Relaxed structures: K2PtTe2

In K2PtTe2, one Te atom in 14 was replaced by P, Cl or Sb. All runs used one cell of 35 atoms, in which the atoms and the lattice relaxed.

K2PtTe2 (C2/m), relaxed in r2SCAN:
{"group": "C2/m", "cell": {"a": 8.885, "b": 10.313, "c": 3.988, "beta": 116.61}, "sites": [["K", "4g", 0, 0.2943, 0], ["Pt", "2c", 0, 0, 0.5], ["Te", "4i", 0.2209, 0, 0.2204]]}

K2PtTe2 (C2/m), relaxed in PBEsol:
{"group": "C2/m", "cell": {"a": 8.728, "b": 10.276, "c": 3.97, "beta": 116.96}, "sites": [["K", "4g", 0, 0.2932, 0], ["Pt", "2c", 0, 0, 0.5], ["Te", "4i", 0.2231, 0, 0.2223]]}

P substituting for Te in K2PtTe2 (C2/m), 1 in 14, spin-polarized, relaxed in r2SCAN:
35
Lattice="0 0 10.2553 -7.9356 7.9421 0 -9.9147 -3.966 -5.1276" pbc="T T T"
K -11.865 -0.039 -3.067
K -17.842 3.974 -2.102
K -13.863 3.985 -2.103
K -9.924 3.977 -2.11
Te -11.888 -1.756 0
Te -7.888 -1.729 0
Pt -9.898 0.002 0
Pt -5.906 0.04 0
Pt -1.855 0.062 0
Te -11.894 1.745 0
Te -7.915 1.773 0
Te -3.901 1.799 0
Te -11.877 6.203 0
Te -7.931 6.164 0
K -17.842 3.974 2.102
K -13.863 3.985 2.103
K -9.924 3.977 2.11
K -5.918 3.963 2.108
K -3.994 0.015 3.018
K -11.865 -0.039 3.067
K -7.997 -0.034 3.062
P -9.911 -2.505 5.128
Te -6.014 -2.16 5.128
Te -13.898 2.241 5.128
Te -5.981 2.217 5.128
Te -9.964 2.252 5.128
Pt -15.989 4.04 5.128
Pt -11.944 4.027 5.128
Pt -7.955 3.988 5.128
Pt -3.97 3.96 5.128
Te -5.952 5.728 5.128
Te -9.935 5.766 5.128
K -7.997 -0.034 7.194
K -3.994 0.015 7.237
K -5.918 3.963 8.147

P substituting for Te in K2PtTe2 (C2/m), 1 in 14, spin-polarized, relaxed in PBEsol:
35
Lattice="0 0 10.2187 -7.9057 7.7799 0 -9.8729 -3.8806 -5.1094" pbc="T T T"
K -11.809 -0.049 -3.052
K -9.863 -3.878 -2.109
K -13.807 3.906 -2.106
K -9.883 3.897 -2.115
Te -11.843 -1.736 0
Te -7.853 -1.71 0
Pt -9.859 -0.001 0
Pt -5.884 0.044 0
Pt -1.856 0.068 0
Te -11.844 1.724 0
Te -7.887 1.753 0
Te -3.894 1.784 0
Te -7.903 6.026 0
Te -11.827 6.072 0
K -9.863 -3.878 2.109
K -13.807 3.906 2.106
K -9.883 3.897 2.115
K -5.897 3.881 2.113
K -7.971 -0.043 3.046
K -3.978 0.02 2.997
K -11.809 -0.049 3.052
P -9.867 -2.429 5.109
Te -5.981 -2.092 5.109
Te -13.843 2.192 5.109
Te -9.928 2.196 5.109
Te -5.962 2.155 5.109
Pt -7.925 3.909 5.109
Pt -3.956 3.876 5.109
Pt -15.914 3.964 5.109
Pt -11.894 3.955 5.109
Te -5.928 5.626 5.109
Te -9.892 5.67 5.109
K -7.971 -0.043 7.172
K -3.978 0.02 7.222
K -5.897 3.881 8.106

Cl substituting for Te in K2PtTe2 (C2/m), 1 in 14, relaxed in r2SCAN (doubtful: the result may have an error that comes from the set-up or the analysis):
35
Lattice="0 0 10.2473 -8.0168 7.913 0 -9.9885 -3.9232 -5.1236" pbc="T T T"
K -11.983 -0.031 -3.028
K -9.975 -3.831 -2.203
K -13.968 3.941 -2.111
K -9.971 3.959 -2.109
Te -7.995 -1.786 0
Te -12.001 -1.749 0
Pt -9.988 -0.013 0
Pt -5.986 -0.041 0
Pt -2.051 0.128 0
Te -7.981 1.719 0
Te -11.973 1.756 0
Te -4.102 1.81 0
Te -11.921 6.231 0
Te -8.077 6.236 0
K -13.968 3.941 2.111
K -9.971 3.959 2.109
K -6.048 4.023 2.103
K -9.975 -3.831 2.203
K -11.983 -0.031 3.028
K -8.012 -0.025 3.049
K -4.024 0.011 3.047
Te -6.017 -2.233 5.124
Cl -10.347 -1.927 5.124
Te -13.861 2.129 5.124
Te -9.976 2.219 5.124
Te -6.012 2.209 5.124
Pt -15.883 3.803 5.124
Pt -3.999 3.948 5.124
Pt -11.99 3.967 5.124
Pt -7.984 3.98 5.124
Te -9.984 5.741 5.124
Te -5.982 5.729 5.124
K -8.012 -0.025 7.198
K -4.024 0.011 7.2
K -6.048 4.023 8.145

Cl substituting for Te in K2PtTe2 (C2/m), 1 in 14, relaxed in PBEsol (doubtful: this method may have relaxed the cell to another structure than the given one):
35
Lattice="0 0 10.2376 -7.9184 7.7277 0 -9.9017 -3.8677 -5.1188" pbc="T T T"
K -11.896 -0.009 -2.995
K -9.902 -3.836 -2.175
K -9.875 3.832 -2.127
K -13.84 3.867 -2.11
Te -11.873 -1.75 0
Te -7.896 -1.748 0
Pt -9.892 -0.009 0
Pt -5.882 -0.02 0
Pt -1.975 0.062 0
Te -11.877 1.736 0
Te -7.886 1.713 0
Te -3.957 1.793 0
Te -11.787 6.028 0
Te -7.939 6.003 0
K -9.875 3.832 2.127
K -13.84 3.867 2.11
K -5.969 3.859 2.13
K -9.902 -3.836 2.175
K -11.896 -0.009 2.995
K -7.924 0 3.011
K -3.963 0.009 3.011
Cl -9.887 -2.19 5.119
Te -5.966 -2.1 5.119
Te -13.912 2.144 5.119
Te -9.942 2.093 5.119
Te -5.938 2.108 5.119
Pt -7.931 3.83 5.119
Pt -15.838 3.87 5.119
Pt -11.93 3.853 5.119
Pt -3.961 3.862 5.119
Te -9.912 5.579 5.119
Te -5.963 5.589 5.119
K -7.924 0 7.226
K -3.963 0.009 7.226
K -5.969 3.859 8.108

Sb substituting for Te in K2PtTe2 (C2/m), 1 in 14, spin-polarized, relaxed in r2SCAN:
35
Lattice="0 0 10.2885 -7.9925 7.981 0 -9.9837 -3.9831 -5.1442" pbc="T T T"
K -11.992 0.027 -3.037
K -13.992 3.996 -2.118
K -10.007 4.003 -2.105
Te -11.975 -1.742 0
Te -8.003 -1.737 0
Pt -13.974 0.008 0
Pt -9.989 0.02 0
Pt -6.001 0.015 0
Pt -1.994 -0.009 0
Te -11.985 1.77 0
Te -7.991 1.78 0
Te -3.993 1.756 0
Te -12.045 6.19 0
Te -7.995 6.245 0
K -13.992 3.996 2.118
K -10.007 4.003 2.105
K -5.978 3.996 2.103
K -11.992 0.027 3.037
K -7.965 0.037 3.032
K -3.995 -0.002 3.026
K -7.989 7.923 3.088
Sb -9.984 -2.313 5.144
Te -5.996 -2.225 5.144
Te -13.933 2.206 5.144
Te -5.992 2.244 5.144
Te -9.98 2.256 5.144
Pt -15.988 3.989 5.144
Pt -11.981 4.008 5.144
Pt -7.984 4.005 5.144
Te -5.978 5.749 5.144
Te -9.987 5.758 5.144
K -7.989 7.923 7.201
K -7.965 0.037 7.257
K -3.995 -0.002 7.263
K -5.978 3.996 8.186

Sb substituting for Te in K2PtTe2 (C2/m), 1 in 14, spin-polarized, relaxed in PBEsol:
35
Lattice="0 0 10.2547 -7.9623 7.8129 0 -9.9422 -3.8955 -5.1273" pbc="T T T"
K -11.938 0.021 -3.018
K -13.939 3.914 -2.123
K -9.966 3.922 -2.11
Te -11.928 -1.717 0
Te -7.97 -1.714 0
Pt -13.918 0.012 0
Pt -9.95 0.023 0
Pt -5.979 0.02 0
Pt -1.994 -0.015 0
Te -3.98 1.737 0
Te -11.935 1.754 0
Te -7.961 1.762 0
Te -12.002 6.048 0
Te -7.968 6.095 0
K -13.939 3.914 2.123
K -9.966 3.922 2.11
K -5.955 3.916 2.107
K -11.938 0.021 3.018
K -7.937 0.032 3.012
K -3.979 0.002 3.005
K -7.958 7.762 3.062
Sb -9.939 -2.243 5.127
Te -5.969 -2.16 5.127
Te -13.871 2.146 5.127
Te -9.943 2.194 5.127
Te -5.97 2.182 5.127
Pt -15.915 3.896 5.127
Pt -11.931 3.93 5.127
Pt -7.952 3.923 5.127
Te -5.955 5.646 5.127
Te -9.945 5.657 5.127
K -7.937 0.032 7.242
K -3.979 0.002 7.25
K -7.958 7.762 7.192
K -5.955 3.916 8.148
